Relaxed structures: Ca4SiGe

In Ca4SiGe, one Ge atom in 4 was replaced by P, As or Bi. All runs used one cell of 24 atoms, in which the atoms and the lattice relaxed.

P substituting for Ge in Ca4SiGe (P4/mmm), 1 in 4, relaxed in PBEsol (GPAW):
{"group": "I4/mmm", "cell": {"a": 9.994, "c": 14.138}, "sites": [["Ca", "16n", 0, 0.2486, 0.375], ["Ca", "16n", 0, 0.2504, 0.1259], ["Ge", "2b", 0, 0, 0.5], ["Ge", "4c", 0, 0.5, 0], ["P", "2a", 0, 0, 0], ["Si", "8f", 0.25, 0.25, 0.25]]}

As substituting for Ge in Ca4SiGe (P4/mmm), 1 in 4, spin-polarized, relaxed in PBEsol (GPAW):
{"group": "I4/mmm", "cell": {"a": 10.02, "c": 14.184}, "sites": [["As", "2a", 0, 0, 0], ["Ca", "16n", 0, 0.2485, 0.3751], ["Ca", "16n", 0, 0.2534, 0.1273], ["Ge", "2b", 0, 0, 0.5], ["Ge", "4c", 0, 0.5, 0], ["Si", "8f", 0.25, 0.25, 0.25]]}

Bi substituting for Ge in Ca4SiGe (P4/mmm), 1 in 4, spin-polarized, relaxed in PBEsol (GPAW):
{"group": "I4/mmm", "cell": {"a": 10.109, "c": 14.311}, "sites": [["Bi", "2a", 0, 0, 0], ["Ca", "16n", 0, 0.2475, 0.3756], ["Ca", "16n", 0, 0.2619, 0.1316], ["Ge", "2b", 0, 0, 0.5], ["Ge", "4c", 0, 0.5, 0], ["Si", "8f", 0.25, 0.25, 0.25]]}
